Relaxed structures: FeNi

Films of FeNi were cut with (110) or (101) faces. Each has the bulk's composition, and bare surfaces. Indices refer to the conventional cell of the ordered crystal (P4/mmm). On the cubic axes of the simpler crystal in which Fe and Ni aren't told apart, (110) is of the type {100} and (101) is of the type {111}. The in-plane lattice was held at the bulk's, and all atoms relaxed.

The (110) surface of FeNi (P4/mmm), 10.5 Å film, spin-polarized, relaxed in PBEsol (GPAW):
12
Lattice="3.5417 0 0 0 3.5018 0 0 0 21.72" pbc="T T F"
Ni 1.771 0 6.542
Fe 0 1.751 6.478
Fe 0 0 8.215
Ni 1.771 1.751 8.224
Ni 1.771 0 9.982
Fe 0 1.751 9.979
Fe 0 0 11.741
Ni 1.771 1.751 11.738
Ni 1.771 0 13.496
Fe 0 1.751 13.505
Fe 0 0 15.242
Ni 1.771 1.751 15.178
